Relaxed structures: AuInSn

In AuInSn, one In atom in 12 (site 2 of 4) was replaced by Zn, Cd or Pb. All runs used one cell of 36 atoms, in which the atoms and the lattice relaxed.

AuInSn (Cm), relaxed in PBEsol:
{"group": "Cm", "cell": {"a": 8.044, "b": 4.642, "c": 15.672, "beta": 100.0}, "sites": [["Au", "2a", 0.0033, 0, 0.0033], ["Au", "2a", 0.2492, 0.5, 0.2491], ["Au", "2a", 0.2495, 0, 0.7515], ["Au", "2a", 0.498, 0, 0.4961], ["In", "2a", 0.0633, 0, 0.1909], ["In", "2a", 0.3094, 0.5, 0.4312], ["In", "2a", 0.3145, 0, 0.9389], ["In", "2a", 0.4369, 0, 0.3118], ["Sn", "2a", 0.0604, 0.5, 0.6847], ["Sn", "2a", 0.1856, 0, 0.559], ["Sn", "2a", 0.1908, 0.5, 0.0658], ["Sn", "2a", 0.439, 0.5, 0.8178]]}

AuInSn (Cm), relaxed in HISS:
{"group": "Cm", "cell": {"a": 8.048, "b": 4.654, "c": 15.68, "beta": 99.81}, "sites": [["Au", "2a", 0.0038, 0, 0.0038], ["Au", "2a", 0.249, 0, 0.7517], ["Au", "2a", 0.2492, 0.5, 0.2488], ["Au", "2a", 0.498, 0, 0.496], ["In", "2a", 0.0641, 0, 0.1916], ["In", "2a", 0.3097, 0.5, 0.4304], ["In", "2a", 0.3153, 0, 0.9391], ["In", "2a", 0.4364, 0, 0.3114], ["Sn", "2a", 0.0604, 0.5, 0.6844], ["Sn", "2a", 0.1848, 0, 0.5583], ["Sn", "2a", 0.191, 0.5, 0.0663], ["Sn", "2a", 0.4383, 0.5, 0.8183]]}

AuInSn (Cm), relaxed in HSE06:
{"group": "Cm", "cell": {"a": 8.089, "b": 4.677, "c": 15.761, "beta": 99.86}, "sites": [["Au", "2a", 0.0037, 0, 0.0034], ["Au", "2a", 0.249, 0.5, 0.2489], ["Au", "2a", 0.2492, 0, 0.7515], ["Au", "2a", 0.4982, 0, 0.4963], ["In", "2a", 0.0637, 0, 0.1911], ["In", "2a", 0.3097, 0.5, 0.4309], ["In", "2a", 0.315, 0, 0.9389], ["In", "2a", 0.4365, 0, 0.3117], ["Sn", "2a", 0.0605, 0.5, 0.6847], ["Sn", "2a", 0.1851, 0, 0.5586], ["Sn", "2a", 0.1909, 0.5, 0.066], ["Sn", "2a", 0.4385, 0.5, 0.8179]]}

Zn substituting for In (site 2 of 4) in AuInSn (Cm), 1 in 12, relaxed in PBEsol:
36
Lattice="0.0021 -8.0133 -0.0086 6.9408 4.0048 -0.0086 -2.3426 1.3525 15.4034" pbc="T T T"
In -0.005 -2.664 0.945
In 4.618 -2.666 0.939
In 2.305 1.336 0.945
Sn 2.314 -4.009 2.806
Sn -0.003 0.001 2.817
Sn 4.628 0.001 2.806
Au 0.005 -2.669 3.85
Au 4.635 -2.676 3.839
Au 2.314 1.33 3.85
Sn 0.004 -5.341 4.875
Sn 2.324 -1.342 4.874
Sn 4.627 2.667 4.875
Sn 4.631 -2.674 6.826
Sn -0.011 -2.649 6.837
Sn 2.288 1.334 6.837
Au -0.012 -5.399 7.768
Au 2.247 -1.297 7.768
Au 4.67 2.71 7.768
In 2.305 -4 8.74
In 4.617 0.004 8.74
Zn -0.011 0.006 8.761
In -0.021 -5.366 10.554
In 2.259 -1.304 10.552
In 4.637 2.701 10.554
Au 2.295 -3.996 11.539
Au -0.021 0.012 11.474
Au 4.608 0.011 11.539
In -0.019 -2.657 12.437
In 4.607 -2.66 12.425
In 2.292 1.345 12.437
Sn -0.042 0.024 14.342
Sn 2.273 -3.982 14.365
Sn 4.585 0.022 14.365
Au 4.59 -2.65 15.325
Au -0.04 -2.644 15.336
Au 2.27 1.357 15.336

Zn substituting for In (site 2 of 4) in AuInSn (Cm), 1 in 12, relaxed in r2SCAN:
36
Lattice="-0.0016 -8.0571 -0.0103 6.9768 4.0299 -0.0103 -2.3589 1.3619 15.4926" pbc="T T T"
In -0.009 -2.677 0.946
In 4.637 -2.677 0.938
In 2.314 1.346 0.946
Sn 2.323 -4.03 2.818
Sn -0.003 0.001 2.826
Sn 4.652 0.003 2.818
Au 0.005 -2.681 3.867
Au 4.659 -2.69 3.854
Au 2.324 1.336 3.867
Sn 0.001 -5.368 4.907
Sn 2.336 -1.349 4.906
Sn 4.649 2.683 4.907
Sn -0.014 -2.654 6.883
Sn 4.659 -2.69 6.87
Sn 2.291 1.339 6.883
Au -0.017 -5.421 7.819
Au 2.259 -1.304 7.819
Au 4.686 2.725 7.819
In 2.311 -4.019 8.793
Zn -0.016 0.009 8.825
In 4.636 0.008 8.793
In -0.026 -5.396 10.616
In 2.265 -1.308 10.613
In 4.66 2.72 10.616
Au -0.024 0.014 11.539
Au 2.301 -4.015 11.603
Au 4.628 0.015 11.603
In -0.024 -2.67 12.502
In 4.624 -2.669 12.487
In 2.3 1.356 12.502
Sn 2.276 -3.999 14.44
Sn -0.049 0.028 14.418
Sn 4.601 0.029 14.44
Au -0.049 -2.654 15.419
Au 4.603 -2.658 15.404
Au 2.274 1.37 15.419

Zn substituting for In (site 2 of 4) in AuInSn (Cm), 1 in 12, relaxed in HISS:
36
Lattice="-0.0051 -8.0395 -0.0061 6.9599 4.0242 -0.0061 -2.3382 1.3499 15.3813" pbc="T T T"
In -0.016 -2.668 0.939
In 4.619 -2.667 0.934
In 2.303 1.348 0.939
Sn 2.321 -4.024 2.805
Sn 0.005 -0.003 2.811
Sn 4.645 0.002 2.805
Au 0.008 -2.678 3.847
Au 4.649 -2.684 3.838
Au 2.323 1.332 3.847
Sn 0.001 -5.355 4.868
Sn 2.335 -1.348 4.868
Sn 4.638 2.677 4.868
Sn 4.664 -2.693 6.829
Sn -0.001 -2.645 6.838
Sn 2.29 1.323 6.838
Au -0.01 -5.392 7.749
Au 4.664 2.705 7.749
Au 2.286 -1.32 7.752
In 2.31 -4.015 8.738
In 4.632 0.008 8.738
Zn -0.006 0.003 8.763
In -0.018 -5.391 10.547
In 2.273 -1.312 10.548
In 4.66 2.711 10.547
Au 2.302 -4.011 11.532
Au -0.015 0.008 11.48
Au 4.625 0.012 11.532
In -0.018 -2.669 12.407
In 4.616 -2.665 12.4
In 2.302 1.351 12.407
Sn 2.28 -3.996 14.345
Sn -0.037 0.022 14.325
Sn 4.6 0.024 14.345
Au -0.04 -2.654 15.313
Au 4.6 -2.656 15.305
Au 2.279 1.362 15.313

Zn substituting for In (site 2 of 4) in AuInSn (Cm), 1 in 12, relaxed in HSE06:
36
Lattice="0.0019 -8.0773 -0.0061 6.9961 4.037 -0.0061 -2.3527 1.3583 15.4571" pbc="T T T"
In -0.009 -2.683 0.945
In 4.651 -2.685 0.941
In 2.319 1.349 0.945
Sn 2.337 -4.044 2.825
Sn 0.002 -0.001 2.83
Sn 4.671 -0.002 2.825
Au 0.011 -2.691 3.868
Au 4.678 -2.701 3.859
Au 2.336 1.336 3.868
Sn 0.007 -5.383 4.889
Sn 2.351 -1.357 4.889
Sn 4.665 2.685 4.889
Sn -0.004 -2.66 6.868
Sn 4.685 -2.705 6.858
Sn 2.301 1.333 6.868
Au -0.008 -5.425 7.786
Au 2.289 -1.321 7.788
Au 4.694 2.719 7.786
In 2.327 -4.036 8.774
Zn -0.004 0.002 8.794
In 4.659 0.002 8.774
In -0.015 -5.415 10.596
In 2.284 -1.319 10.597
In 4.682 2.721 10.596
Au -0.015 0.009 11.528
Au 2.319 -4.033 11.587
Au 4.652 0.008 11.587
In -0.013 -2.683 12.476
In 4.647 -2.683 12.467
In 2.317 1.353 12.476
Sn 2.296 -4.016 14.421
Sn -0.038 0.022 14.399
Sn 4.626 0.02 14.421
Au -0.036 -2.668 15.393
Au 4.63 -2.673 15.384
Au 2.292 1.365 15.393

Cd substituting for In (site 2 of 4) in AuInSn (Cm), 1 in 12, relaxed in PBEsol:
36
Lattice="0.0031 -8.0332 -0.0082 6.9585 4.014 -0.0082 -2.3473 1.3552 15.4296" pbc="T T T"
In -0.005 -2.67 0.946
In 4.633 -2.675 0.941
In 2.31 1.339 0.946
Sn 2.322 -4.02 2.815
Sn -0.003 0.002 2.814
Sn 4.642 -0.001 2.815
Au 0.008 -2.666 3.847
Au 4.655 -2.688 3.838
Au 2.313 1.326 3.847
Sn 0.005 -5.34 4.862
Sn 2.343 -1.353 4.863
Sn 4.627 2.666 4.862
Sn 4.673 -2.698 6.813
Sn -0.011 -2.618 6.825
Sn 2.262 1.318 6.825
Au -0.014 -5.309 7.747
Au 2.342 -1.352 7.749
Au 4.591 2.667 7.747
In 2.31 -4.011 8.762
Cd -0.01 0.006 8.767
In 4.628 0.005 8.762
In -0.019 -5.379 10.579
In 2.27 -1.311 10.581
In 4.649 2.706 10.579
Au 2.303 -4.009 11.563
Au -0.019 0.011 11.602
Au 4.623 0.01 11.563
In -0.016 -2.677 12.473
In 4.61 -2.662 12.459
In 2.31 1.352 12.473
Sn 2.281 -3.994 14.396
Sn -0.04 0.023 14.416
Sn 4.599 0.022 14.396
Au -0.038 -2.658 15.373
Au 4.598 -2.655 15.354
Au 2.283 1.362 15.373

Cd substituting for In (site 2 of 4) in AuInSn (Cm), 1 in 12, relaxed in r2SCAN:
36
Lattice="-0.0001 -8.0792 -0.0085 6.9967 4.0397 -0.0085 -2.3599 1.3625 15.516" pbc="T T T"
In -0.008 -2.683 0.948
In 4.654 -2.687 0.942
In 2.319 1.348 0.948
Sn 2.334 -4.044 2.825
Sn -0.001 0.001 2.826
Sn 4.669 0.001 2.825
Au 0.01 -2.683 3.865
Au 4.68 -2.702 3.853
Au 2.328 1.333 3.865
Sn 0.003 -5.372 4.893
Sn 2.358 -1.361 4.894
Sn 4.654 2.683 4.893
Sn 4.695 -2.711 6.856
Sn -0.011 -2.634 6.868
Sn 2.276 1.327 6.868
Au -0.017 -5.338 7.797
Au 2.353 -1.359 7.8
Au 4.614 2.684 7.797
In 2.319 -4.032 8.815
Cd -0.012 0.007 8.82
In 4.651 0.008 8.815
In -0.021 -5.409 10.644
In 2.284 -1.319 10.647
In 4.674 2.723 10.644
Au 2.313 -4.031 11.627
Au 4.648 0.012 11.627
Au -0.019 0.011 11.669
In -0.018 -2.692 12.536
In 4.633 -2.675 12.523
In 2.322 1.361 12.536
Sn 2.289 -4.014 14.472
Sn -0.043 0.025 14.494
Sn 4.621 0.025 14.472
Au 4.618 -2.666 15.435
Au -0.043 -2.672 15.455
Au 2.293 1.373 15.455

Cd substituting for In (site 2 of 4) in AuInSn (Cm), 1 in 12, relaxed in HISS:
36
Lattice="-0.0044 -8.0598 -0.0088 6.9778 4.0337 -0.0088 -2.3535 1.3588 15.4174" pbc="T T T"
In -0.013 -2.673 0.94
In 4.634 -2.675 0.932
In 2.308 1.348 0.94
Sn 2.326 -4.035 2.809
Sn 0.001 0 2.811
Sn 4.657 0.003 2.809
Au 0.008 -2.678 3.845
Au 4.662 -2.692 3.833
Au 2.323 1.332 3.845
Sn -0.002 -5.358 4.858
Sn 2.348 -1.356 4.86
Sn 4.64 2.681 4.858
Sn 4.68 -2.702 6.814
Sn -0.007 -2.636 6.827
Sn 2.279 1.324 6.827
Au -0.018 -5.327 7.735
Au 2.35 -1.357 7.739
Au 4.605 2.679 7.735
In 2.309 -4.021 8.76
Cd -0.012 0.007 8.763
In 4.637 0.011 8.76
In -0.025 -5.394 10.581
In 2.28 -1.316 10.583
In 4.659 2.718 10.581
Au 2.302 -4.019 11.559
Au -0.02 0.011 11.605
Au 4.632 0.016 11.559
In -0.023 -2.682 12.448
In 4.615 -2.665 12.437
In 2.311 1.361 12.448
Sn 2.277 -4.002 14.378
Sn -0.045 0.026 14.406
Sn 4.604 0.029 14.378
Au 4.598 -2.654 15.338
Au -0.048 -2.664 15.357
Au 2.284 1.374 15.357

Cd substituting for In (site 2 of 4) in AuInSn (Cm), 1 in 12, relaxed in HSE06:
36
Lattice="0.0023 -8.0935 -0.0101 7.0103 4.0448 -0.0101 -2.3708 1.3688 15.5086" pbc="T T T"
In -0.008 -2.687 0.948
In 4.663 -2.692 0.941
In 2.323 1.35 0.948
Sn 2.339 -4.052 2.827
Sn -0.002 0.001 2.831
Sn 4.678 0 2.827
Au 0.01 -2.688 3.868
Au 4.689 -2.707 3.854
Au 2.333 1.336 3.868
Sn 0.003 -5.381 4.884
Sn 2.362 -1.364 4.885
Sn 4.662 2.688 4.884
Sn 4.699 -2.713 6.847
Sn -0.011 -2.644 6.861
Sn 2.284 1.332 6.861
Au -0.018 -5.351 7.778
Au 2.355 -1.36 7.782
Au 4.625 2.692 7.778
In 2.322 -4.039 8.804
Cd -0.014 0.008 8.809
In 4.659 0.009 8.804
In -0.025 -5.414 10.637
In 2.287 -1.32 10.64
In 4.677 2.729 10.637
Au 2.315 -4.037 11.621
Au 4.654 0.014 11.621
Au -0.023 0.013 11.667
In -0.021 -2.693 12.53
In 4.64 -2.679 12.517
In 2.322 1.365 12.53
Sn 2.288 -4.018 14.465
Sn -0.05 0.029 14.491
Sn 4.623 0.028 14.465
Au 4.621 -2.668 15.432
Au -0.049 -2.673 15.451
Au 2.291 1.379 15.451

Pb substituting for In (site 2 of 4) in AuInSn (Cm), 1 in 12, relaxed in PBEsol:
36
Lattice="0.0038 -8.0485 -0.0022 6.9721 4.021 -0.0022 -2.3323 1.3466 15.5178" pbc="T T T"
In -0.005 -2.673 0.953
In 4.646 -2.682 0.952
In 2.312 1.341 0.953
Sn 2.322 -4.023 2.813
Sn -0.001 0 2.809
Sn 4.645 0.001 2.813
Au -0.001 -2.686 3.845
Au 4.646 -2.683 3.842
Au 2.326 1.343 3.845
Sn 0 -5.356 4.879
Sn 2.337 -1.349 4.88
Sn 4.638 2.678 4.879
Sn 0.003 -2.669 6.8
Sn 4.667 -2.694 6.801
Sn 2.313 1.332 6.8
Au 0.005 -5.289 7.79
Au 2.398 -1.384 7.789
Au 4.583 2.64 7.79
In 2.329 -4.027 8.836
Pb 0.006 -0.004 8.847
In 4.652 -0.004 8.836
In -0.001 -5.346 10.691
In 2.34 -1.351 10.692
In 4.629 2.674 10.691
Au 2.322 -4.025 11.657
Au -0.003 0.002 11.75
Au 4.647 0.002 11.657
In -0.002 -2.685 12.569
In 4.643 -2.681 12.564
In 2.324 1.345 12.569
Sn 2.309 -4.016 14.495
Sn -0.015 0.009 14.542
Sn 4.632 0.008 14.495
Au -0.016 -2.68 15.47
Au 4.628 -2.672 15.453
Au 2.313 1.354 15.47

Pb substituting for In (site 2 of 4) in AuInSn (Cm), 1 in 12, relaxed in r2SCAN:
36
Lattice="0.0011 -8.0964 -0.0005 7.0122 4.0472 -0.0005 -2.3392 1.3505 15.6164" pbc="T T T"
In -0.007 -2.687 0.956
In 4.67 -2.696 0.957
In 2.324 1.35 0.956
Sn 2.336 -4.048 2.827
Sn 0.002 -0.001 2.823
Sn 4.674 0.001 2.827
Au 0.001 -2.705 3.862
Au 4.672 -2.697 3.862
Au 2.343 1.351 3.862
Sn 0 -5.387 4.916
Sn 2.352 -1.358 4.918
Sn 4.665 2.693 4.916
Sn 0.005 -2.687 6.842
Sn 4.694 -2.71 6.846
Sn 2.33 1.339 6.842
Au 0.007 -5.312 7.849
Au 2.42 -1.397 7.848
Au 4.604 2.65 7.849
In 2.343 -4.051 8.9
Pb 0.009 -0.005 8.908
In 4.68 -0.004 8.9
In 0.002 -5.38 10.767
In 2.357 -1.361 10.768
In 4.661 2.689 10.767
Au 2.338 -4.051 11.734
Au 4.677 0.001 11.734
Au 0.002 -0.001 11.835
In 0 -2.703 12.647
In 4.672 -2.697 12.644
In 2.341 1.351 12.647
Sn 2.326 -4.042 14.585
Sn -0.01 0.006 14.636
Sn 4.664 0.007 14.585
Au -0.012 -2.7 15.567
Au 4.657 -2.689 15.551
Au 2.332 1.36 15.567

Pb substituting for In (site 2 of 4) in AuInSn (Cm), 1 in 12, relaxed in HISS:
36
Lattice="-0.0059 -8.0737 0.001 6.9891 4.042 0.001 -2.324 1.3418 15.5281" pbc="T T T"
In -0.012 -2.68 0.951
In 4.647 -2.683 0.951
In 2.315 1.35 0.951
Sn 2.325 -4.036 2.813
Sn 0.005 -0.003 2.809
Sn 4.658 0.004 2.813
Au 0 -2.698 3.848
Au 4.653 -2.687 3.846
Au 2.336 1.349 3.848
Sn -0.004 -5.373 4.887
Sn 2.34 -1.351 4.89
Sn 4.651 2.69 4.887
Sn 0.009 -2.689 6.811
Sn 4.675 -2.699 6.811
Sn 2.333 1.337 6.811
Au 0.007 -5.312 7.799
Au 2.405 -1.388 7.798
Au 4.604 2.65 7.799
In 2.334 -4.039 8.854
Pb 0.011 -0.006 8.857
In 4.665 -0.002 8.854
In 0.002 -5.366 10.709
In 2.354 -1.359 10.711
In 4.648 2.681 10.709
Au 2.33 -4.039 11.675
Au 4.663 0.002 11.675
Au 0.005 -0.003 11.761
In 0 -2.695 12.572
In 4.656 -2.688 12.573
In 2.334 1.347 12.572
Sn 2.319 -4.031 14.507
Sn -0.006 0.003 14.549
Sn 4.651 0.007 14.507
Au -0.011 -2.693 15.479
Au 4.643 -2.681 15.469
Au 2.327 1.356 15.479

Pb substituting for In (site 2 of 4) in AuInSn (Cm), 1 in 12, relaxed in HSE06:
36
Lattice="-0.0021 -8.1104 0.0011 7.0228 4.057 0.0011 -2.3364 1.3489 15.6107" pbc="T T T"
In -0.009 -2.691 0.958
In 4.673 -2.698 0.962
In 2.326 1.354 0.958
Sn 2.34 -4.054 2.834
Sn 0.003 -0.002 2.827
Sn 4.681 0.001 2.834
Au 0 -2.71 3.87
Au 4.679 -2.702 3.874
Au 2.347 1.354 3.87
Sn -0.001 -5.397 4.91
Sn 2.354 -1.359 4.912
Sn 4.673 2.699 4.91
Sn 0.008 -2.699 6.843
Sn 4.7 -2.714 6.848
Sn 2.342 1.342 6.843
Au 0.008 -5.335 7.834
Au 2.417 -1.396 7.832
Au 4.624 2.661 7.834
In 2.347 -4.059 8.895
Pb 0.013 -0.007 8.901
In 4.689 -0.004 8.895
In 0.005 -5.392 10.761
In 2.366 -1.366 10.763
In 4.672 2.692 10.761
Au 2.343 -4.059 11.735
Au 4.687 0 11.735
Au 0.006 -0.004 11.824
In 0.002 -2.709 12.645
In 4.681 -2.703 12.644
In 2.347 1.352 12.645
Sn 2.332 -4.051 14.586
Sn -0.006 0.004 14.629
Sn 4.675 0.006 14.586
Au -0.008 -2.705 15.568
Au 4.667 -2.694 15.553
Au 2.339 1.36 15.568
